Relaxed structures: In2SeS

In a sheet of In2SeS, every In atom was replaced by Al or Ga. Each began in the structure of In2SeS, and the atoms and the in-plane lattice relaxed within its symmetry.

A sheet of In2SeS, relaxed in PBE (VASP):
8
Lattice="4.0363 0 0 0 11.1626 0 0 0 15.989" pbc="T T F"
Se 0 7.983 6.204
S 2.018 2.413 6.529
In 2.018 6.929 7.602
In 0 1.381 7.734
In 0 9.782 8.255
In 2.018 4.234 8.387
S 2.018 8.749 9.461
Se 0 3.18 9.785

A sheet of Al2SeS, relaxed in PBE (VASP):
8
Lattice="3.6999 0 0 0 9.9677 0 0 0 16.3124" pbc="T T F"
Se 0 7.118 6.461
S 1.85 2.142 6.774
Al 1.85 6.225 7.812
Al 0 1.265 7.919
Al 0 8.703 8.394
Al 1.85 3.743 8.501
S 1.85 7.825 9.538
Se 0 2.85 9.852

A sheet of Ga2SeS, relaxed in PBE (VASP):
8
Lattice="3.7377 0 0 0 9.8868 0 0 0 16.2126" pbc="T T F"
Se 0 7.041 6.408
S 1.869 2.113 6.706
Ga 1.869 6.122 7.758
Ga 0 1.206 7.867
Ga 0 8.681 8.346
Ga 1.869 3.765 8.454
S 1.869 7.774 9.506
Se 0 2.845 9.804
